Relaxed structures: HoNiBi

Films of HoNiBi with (110) faces were cut to different thicknesses. Each has the bulk's composition, and bare surfaces. The in-plane lattice was held at the bulk's, and all atoms relaxed.

HoNiBi (F-43m), spin-polarized, relaxed in r2SCAN (VASP):
{"group": "F-43m", "cell": {"a": 6.469}, "sites": [["Bi", "4b", 0, 0, 0.5], ["Ho", "4a", 0, 0, 0], ["Ni", "4c", 0.25, 0.25, 0.25]]}

The (110) surface of HoNiBi (F-43m), 4.5 Å film, spin-polarized, relaxed in PBEsol (our DFT code) (doubtful):
6
Lattice="6.3977 0 0 0 4.5239 0 0 0 15.2618" pbc="T T F"
Bi 6.347 2.262 6.424
Ho 3.19 2.262 6.521
Ni 4.858 0 6.784
Ni 1.659 2.262 8.477
Ho 6.389 0 8.741
Bi 3.148 0 8.838

The (110) surface of HoNiBi (F-43m), 4.5 Å film, spin-polarized, relaxed in r2SCAN (our DFT code):
6
Lattice="6.4668 0 0 0 4.5727 0 0 0 15.2618" pbc="T T F"
Bi 6.431 2.286 6.353
Ho 3.236 2.286 6.637
Ni 4.884 0 6.769
Ni 1.65 2.286 8.493
Ho 0.003 0 8.625
Bi 3.197 0 8.909
